Relaxed structures: LiNbO3

The crystal structure of LiNbO3 was changed from R3c to Cmcm or P4/mbm. The composition was held, and the atoms and the lattice relaxed within each structure's symmetry.

LiNbO3 (Cmcm), relaxed in PBEsol (VASP):
{"group": "Cmcm", "cell": {"a": 6.539, "b": 7.543, "c": 5.621}, "sites": [["Li", "4b", 0, 0.5, 0], ["Nb", "4c", 0, 0.0789, 0.75], ["O", "4c", 0, 0.3145, 0.75], ["O", "8e", 0.1914, 0, 0]]}

LiNbO3 (P4/mbm), unstable to distortion according to a learned potential, relaxed in PBEsol (VASP):
{"group": "P4/mbm", "cell": {"a": 5.356, "c": 3.91}, "sites": [["Li", "2c", 0, 0.5, 0.5], ["Nb", "2a", 0, 0, 0], ["O", "2b", 0, 0, 0.5], ["O", "4g", 0.1757, 0.3243, 0]]}
